Relaxed structures: PtCoNi6

In PtCoNi6, a fraction x of the Ni atoms was replaced by Cu. Every composition used one cell of 16 atoms with 12 of these sites, and the atoms and the lattice relaxed.

PtCoCu4Ni2 (P4/mmm), spin-polarized, relaxed in PBE:
{"group": "P4/mmm", "cell": {"a": 3.632, "c": 7.343}, "sites": [["Co", "1b", 0, 0, 0.5], ["Cu", "4i", 0, 0.5, 0.2583], ["Ni", "1c", 0.5, 0.5, 0], ["Ni", "1d", 0.5, 0.5, 0.5], ["Pt", "1a", 0, 0, 0]]}

PtCoCu6 (P4/mmm), spin-polarized, relaxed in PBE:
{"group": "P4/mmm", "cell": {"a": 3.689, "c": 7.272}, "sites": [["Co", "1b", 0, 0, 0.5], ["Cu", "1c", 0.5, 0.5, 0], ["Cu", "1d", 0.5, 0.5, 0.5], ["Cu", "4i", 0, 0.5, 0.2598], ["Pt", "1a", 0, 0, 0]]}
